Relaxed structures: C7H5As

In C7H5As, every As atom was replaced by P or Bi. Each began in the structure of C7H5As, and the atoms and the lattice relaxed within its symmetry.

C7H5As (Pc), relaxed in r2SCAN+rVV10 (VASP):
{"group": "Pc", "cell": {"a": 3.888, "b": 5.637, "c": 14.273, "beta": 94.47}, "sites": [["As", "2a", 0.0576, 0.1024, 0.4591], ["C", "2a", 0.0667, 0.0378, 0.1802], ["C", "2a", 0.2157, 0.1801, 0.6579], ["C", "2a", 0.2273, 0.2621, 0.5657], ["C", "2a", 0.3652, 0.3245, 0.7322], ["C", "2a", 0.4975, 0.4537, 0.7923], ["C", "2a", 0.8935, 0.1619, 0.0181], ["C", "2a", 0.917, 0.1962, 0.1144], ["H", "2a", 0.0704, 0.0851, 0.254], ["H", "2a", 0.3483, 0.4329, 0.5555], ["H", "2a", 0.6208, 0.4284, 0.3428], ["H", "2a", 0.7699, 0.297, 0.9727], ["H", "2a", 0.812, 0.3586, 0.142]]}

C7H5P (Pc), relaxed in r2SCAN+rVV10 (VASP):
{"group": "Pc", "cell": {"a": 3.833, "b": 5.66, "c": 13.892, "beta": 93.58}, "sites": [["C", "2a", 0.0696, 0.0306, 0.1826], ["C", "2a", 0.2143, 0.188, 0.659], ["C", "2a", 0.2166, 0.2669, 0.5633], ["C", "2a", 0.3653, 0.3343, 0.7337], ["C", "2a", 0.4983, 0.4652, 0.7942], ["C", "2a", 0.8994, 0.1392, 0.0156], ["C", "2a", 0.9208, 0.185, 0.1139], ["H", "2a", 0.0758, 0.0807, 0.2582], ["H", "2a", 0.3341, 0.4383, 0.5509], ["H", "2a", 0.6228, 0.4153, 0.345], ["H", "2a", 0.7769, 0.2697, 0.9669], ["H", "2a", 0.8162, 0.3501, 0.14], ["P", "2a", 0.0516, 0.1142, 0.4636]]}

C7H5Bi (Pc), relaxed in rVV10 (our DFT code) (doubtful: two programs disagree under rVV10):
{"group": "Pc", "cell": {"a": 3.664, "b": 6.044, "c": 14.146, "beta": 94.31}, "sites": [["Bi", "2a", 0.8069, 0.0095, 0.4449], ["C", "2a", 0.0518, 0.449, 0.2949], ["C", "2a", 0.0696, 0.317, 0.2305], ["C", "2a", 0.0762, 0.1627, 0.1536], ["C", "2a", 0.2604, 0.0456, 0.676], ["C", "2a", 0.288, 0.2097, 0.5129], ["C", "2a", 0.3421, 0.2103, 0.6145], ["C", "2a", 0.8922, 0.2212, 0.0688], ["H", "2a", 0.0323, 0.4283, 0.8488], ["H", "2a", 0.3191, 0.3708, 0.479], ["H", "2a", 0.3431, 0.0719, 0.7508], ["H", "2a", 0.479, 0.3555, 0.6471], ["H", "2a", 0.7515, 0.3804, 0.0652]]}

C7H5Bi (Pc), relaxed in r2SCAN+D3(BJ) (our DFT code) (doubtful: two programs disagree under rVV10):
{"group": "Pc", "cell": {"a": 3.603, "b": 6.066, "c": 14.235, "beta": 93.92}, "sites": [["Bi", "2a", 0.8053, 0.0048, 0.4487], ["C", "2a", 0.0599, 0.4426, 0.2938], ["C", "2a", 0.073, 0.3115, 0.2303], ["C", "2a", 0.075, 0.1589, 0.1541], ["C", "2a", 0.2538, 0.0502, 0.6756], ["C", "2a", 0.2916, 0.2018, 0.5128], ["C", "2a", 0.3384, 0.2098, 0.6137], ["C", "2a", 0.8927, 0.2196, 0.0707], ["H", "2a", 0.0431, 0.4359, 0.8471], ["H", "2a", 0.3212, 0.3604, 0.4783], ["H", "2a", 0.3304, 0.0797, 0.7494], ["H", "2a", 0.4713, 0.3562, 0.6446], ["H", "2a", 0.7566, 0.379, 0.0679]]}

C7H5Bi (Pc), relaxed in r2SCAN+rVV10 (VASP):
{"group": "Pc", "cell": {"a": 3.593, "b": 6.003, "c": 14.175, "beta": 94.21}, "sites": [["Bi", "2a", 0.804, 0.0076, 0.4475], ["C", "2a", 0.0542, 0.4448, 0.2947], ["C", "2a", 0.0714, 0.3128, 0.2307], ["C", "2a", 0.0763, 0.1591, 0.1539], ["C", "2a", 0.2573, 0.0519, 0.6758], ["C", "2a", 0.292, 0.2069, 0.5123], ["C", "2a", 0.3417, 0.2138, 0.6138], ["C", "2a", 0.8931, 0.2204, 0.0698], ["H", "2a", 0.0329, 0.4327, 0.8484], ["H", "2a", 0.3214, 0.3678, 0.4778], ["H", "2a", 0.3361, 0.0813, 0.7502], ["H", "2a", 0.4769, 0.3615, 0.6452], ["H", "2a", 0.7551, 0.3816, 0.0667]]}

C7H5P (Pc), held on the lattice of C7H5As, relaxed in HSE06+D3 (VASP) (doubtful: two programs disagree under rVV10):
{"group": "Pc", "cell": {"a": 4.079, "b": 5.756, "c": 14.391, "beta": 96.4}, "sites": [["C", "2a", 0.0764, 0.0162, 0.1811], ["C", "2a", 0.2072, 0.2697, 0.5652], ["C", "2a", 0.2159, 0.1949, 0.6578], ["C", "2a", 0.373, 0.3385, 0.7303], ["C", "2a", 0.5096, 0.4639, 0.7893], ["C", "2a", 0.8907, 0.1238, 0.0196], ["C", "2a", 0.9221, 0.1669, 0.1149], ["H", "2a", 0.0901, 0.0635, 0.2543], ["H", "2a", 0.321, 0.4357, 0.553], ["H", "2a", 0.6349, 0.4224, 0.3399], ["H", "2a", 0.765, 0.2515, 0.9729], ["H", "2a", 0.8211, 0.3263, 0.1402], ["P", "2a", 0.0345, 0.1206, 0.4685]]}

C7H5P (Pc), held on the lattice of C7H5As, relaxed in rVV10 (our DFT code) (doubtful: two programs disagree under rVV10):
{"group": "Pc", "cell": {"a": 3.937, "b": 5.674, "c": 14.269, "beta": 95.89}, "sites": [["C", "2a", 0.0702, 0.0238, 0.1818], ["C", "2a", 0.215, 0.2685, 0.5644], ["C", "2a", 0.2171, 0.1925, 0.6585], ["C", "2a", 0.3747, 0.3389, 0.7321], ["C", "2a", 0.5132, 0.4684, 0.7921], ["C", "2a", 0.8888, 0.1367, 0.0176], ["C", "2a", 0.9153, 0.1789, 0.1143], ["H", "2a", 0.0794, 0.0714, 0.256], ["H", "2a", 0.3334, 0.438, 0.552], ["H", "2a", 0.6402, 0.4137, 0.343], ["H", "2a", 0.7619, 0.2675, 0.9699], ["H", "2a", 0.8095, 0.3417, 0.1401], ["P", "2a", 0.0428, 0.1142, 0.4653]]}

C7H5P (Pc), held on the lattice of C7H5As, relaxed in r2SCAN+D3(BJ) (our DFT code) (doubtful: two programs disagree under rVV10):
{"group": "Pc", "cell": {"a": 3.944, "b": 5.675, "c": 14.347, "beta": 94.87}, "sites": [["C", "2a", 0.07, 0.021, 0.1811], ["C", "2a", 0.2149, 0.1947, 0.658], ["C", "2a", 0.2154, 0.2714, 0.5652], ["C", "2a", 0.3681, 0.3399, 0.7307], ["C", "2a", 0.5026, 0.4673, 0.7901], ["C", "2a", 0.897, 0.1309, 0.0191], ["C", "2a", 0.92, 0.1747, 0.1145], ["H", "2a", 0.0771, 0.0691, 0.2543], ["H", "2a", 0.3327, 0.4405, 0.5534], ["H", "2a", 0.6262, 0.417, 0.3407], ["H", "2a", 0.7738, 0.2611, 0.9722], ["H", "2a", 0.8156, 0.3373, 0.1398], ["P", "2a", 0.0484, 0.1194, 0.4678]]}

C7H5P (Pc), held on the lattice of C7H5As, relaxed in r2SCAN+rVV10 (VASP):
{"group": "Pc", "cell": {"a": 3.888, "b": 5.635, "c": 14.27, "beta": 94.53}, "sites": [["C", "2a", 0.0697, 0.0249, 0.1813], ["C", "2a", 0.2159, 0.1932, 0.6582], ["C", "2a", 0.2159, 0.2714, 0.5649], ["C", "2a", 0.3706, 0.3389, 0.7313], ["C", "2a", 0.5066, 0.4677, 0.7911], ["C", "2a", 0.8935, 0.1336, 0.0183], ["C", "2a", 0.9174, 0.1791, 0.1143], ["H", "2a", 0.0776, 0.0744, 0.255], ["H", "2a", 0.3346, 0.4423, 0.5529], ["H", "2a", 0.6329, 0.4152, 0.3416], ["H", "2a", 0.7682, 0.2642, 0.971], ["H", "2a", 0.8122, 0.3437, 0.1397], ["P", "2a", 0.0465, 0.119, 0.4675]]}
